Relaxed structures: SrYAu2Zn2

Films of SrYAu2Zn2 with (11-20) faces were cut to different thicknesses. Each has the bulk's composition, and bare surfaces. The in-plane lattice was held at the bulk's, and all atoms relaxed.

SrYAu2Zn2 (P-3m1), relaxed in PBEsol:
{"group": "P-3m1", "cell": {"a": 4.527, "c": 7.5}, "sites": [["Au", "2d", "1/3", "2/3", 0.2918], ["Sr", "1a", 0, 0, 0], ["Y", "1b", 0, 0, 0.5], ["Zn", "2d", "1/3", "2/3", 0.7105]]}

SrYAu2Zn2 (P-3m1), relaxed in r2SCAN+SOC:
{"group": "P-3m1", "cell": {"a": 4.527, "c": 7.682}, "sites": [["Au", "2d", "1/3", "2/3", 0.2903], ["Sr", "1a", 0, 0, 0], ["Y", "1b", 0, 0, 0.5], ["Zn", "2d", "1/3", "2/3", 0.713]]}

The (11-20) surface of SrYAu2Zn2 (P-3m1), 4.5 Å film, relaxed in r2SCAN:
12
Lattice="7.7014 0 0 0 7.8609 0 0 0 15.2636" pbc="T T F"
Zn 2.443 1.218 6.19
Zn 5.259 6.643 6.19
Au 5.415 1.401 6.607
Au 2.287 6.459 6.607
Y 3.851 3.93 6.71
Sr 0 3.93 6.859
Sr 0 0 8.405
Y 3.851 0 8.554
Au 2.287 2.529 8.656
Au 5.415 5.332 8.656
Zn 5.259 2.712 9.074
Zn 2.443 5.149 9.074

The (11-20) surface of SrYAu2Zn2 (P-3m1), 4.5 Å film, relaxed in PBEsol:
12
Lattice="7.5006 0 0 0 7.8404 0 0 0 15.2636" pbc="T T F"
Zn 2.39 1.201 6.197
Zn 5.111 6.639 6.197
Au 5.271 1.412 6.59
Au 2.23 6.429 6.59
Y 3.75 3.92 6.74
Sr 0 3.92 6.892
Sr 0 0 8.371
Y 3.75 0 8.523
Au 2.23 2.508 8.674
Au 5.271 5.332 8.674
Zn 5.111 2.719 9.067
Zn 2.39 5.122 9.067

The (11-20) surface of SrYAu2Zn2 (P-3m1), 6.8 Å film, relaxed in r2SCAN:
18
Lattice="7.7014 0 0 0 7.8609 0 0 0 17.5272" pbc="T T F"
Zn 2.473 1.232 6.392
Sr 0 3.93 6.39
Zn 5.228 6.629 6.392
Au 5.35 1.353 6.639
Au 2.351 6.508 6.639
Y 3.851 3.93 6.893
Sr 0 0 8.764
Y 3.851 0 8.764
Au 2.047 2.542 8.764
Zn 5.887 2.687 8.764
Zn 1.814 5.174 8.764
Au 5.654 5.319 8.764
Y 3.851 3.93 10.634
Au 5.35 1.353 10.888
Au 2.351 6.508 10.888
Zn 2.473 1.232 11.135
Sr 0 3.93 11.137
Zn 5.228 6.629 11.135

The (11-20) surface of SrYAu2Zn2 (P-3m1), 6.8 Å film, relaxed in PBEsol:
18
Lattice="7.5006 0 0 0 7.8404 0 0 0 17.5272" pbc="T T F"
Sr 0 3.92 6.281
Zn 2.416 1.229 6.428
Zn 5.084 6.611 6.428
Au 5.218 1.37 6.666
Au 2.282 6.47 6.666
Y 3.75 3.92 7.015
Sr 0 0 8.764
Y 3.75 0 8.764
Au 1.822 2.549 8.764
Zn 5.951 2.695 8.764
Zn 1.55 5.146 8.764
Au 5.679 5.292 8.764
Y 3.75 3.92 10.512
Au 5.218 1.37 10.861
Au 2.282 6.47 10.861
Zn 2.416 1.229 11.099
Zn 5.084 6.611 11.099
Sr 0 3.92 11.246

The (11-20) surface of SrYAu2Zn2 (P-3m1), 9.1 Å film, relaxed in r2SCAN:
24
Lattice="7.7014 0 0 0 7.8609 0 0 0 19.7909" pbc="T T F"
Zn 2.586 1.202 6.454
Sr 0 3.93 6.472
Zn 5.115 6.659 6.454
Au 5.309 1.361 6.678
Au 2.392 6.5 6.678
Y 3.851 3.93 6.793
Sr 0 0 8.553
Au 2.1 2.566 8.707
Au 5.602 5.295 8.707
Zn 5.771 2.662 8.821
Zn 1.93 5.199 8.821
Y 3.851 0 9.033
Y 3.851 3.93 10.758
Zn 1.93 1.268 10.97
Zn 5.771 6.593 10.97
Au 5.602 1.364 11.083
Au 2.1 6.497 11.083
Sr 0 3.93 11.238
Y 3.851 0 12.998
Au 2.392 2.569 13.112
Au 5.309 5.292 13.112
Sr 0 0 13.319
Zn 5.115 2.729 13.337
Zn 2.586 5.132 13.337

The (11-20) surface of SrYAu2Zn2 (P-3m1), 9.1 Å film, relaxed in PBEsol:
24
Lattice="7.5006 0 0 0 7.8404 0 0 0 19.7909" pbc="T T F"
Zn 2.487 1.203 6.477
Sr 0 3.92 6.472
Zn 5.013 6.638 6.477
Au 5.178 1.359 6.681
Au 2.322 6.481 6.681
Y 3.75 3.92 6.827
Sr 0 0 8.561
Au 2.02 2.567 8.72
Au 5.481 5.273 8.72
Zn 5.634 2.653 8.828
Zn 1.866 5.188 8.828
Y 3.75 0 9.016
Y 3.75 3.92 10.775
Zn 1.866 1.267 10.963
Zn 5.634 6.573 10.963
Au 5.481 1.353 11.071
Au 2.02 6.487 11.071
Sr 0 3.92 11.23
Y 3.75 0 12.964
Au 2.322 2.561 13.11
Au 5.178 5.279 13.11
Sr 0 0 13.318
Zn 5.013 2.717 13.314
Zn 2.487 5.123 13.314

The (11-20) surface of SrYAu2Zn2 (P-3m1), 9.1 Å film, relaxed in r2SCAN+SOC:
24
Lattice="7.6801 0 0 0 7.8419 0 0 0 19.7909" pbc="T T F"
Zn 2.602 1.18 6.462
Sr 0 3.921 6.471
Zn 5.078 6.662 6.462
Au 5.296 1.372 6.687
Au 2.384 6.47 6.687
Y 3.84 3.921 6.802
Sr 0 0 8.536
Au 2.092 2.559 8.704
Au 5.589 5.282 8.704
Zn 5.767 2.655 8.83
Zn 1.913 5.186 8.83
Y 3.84 0 9.036
Y 3.84 3.921 10.755
Zn 1.913 1.266 10.961
Zn 5.767 6.576 10.961
Au 5.589 1.361 11.086
Au 2.092 6.48 11.086
Sr 0 3.921 11.254
Y 3.84 0 12.989
Au 2.384 2.549 13.104
Au 5.296 5.292 13.104
Sr 0 0 13.319
Zn 5.078 2.741 13.329
Zn 2.602 5.101 13.329
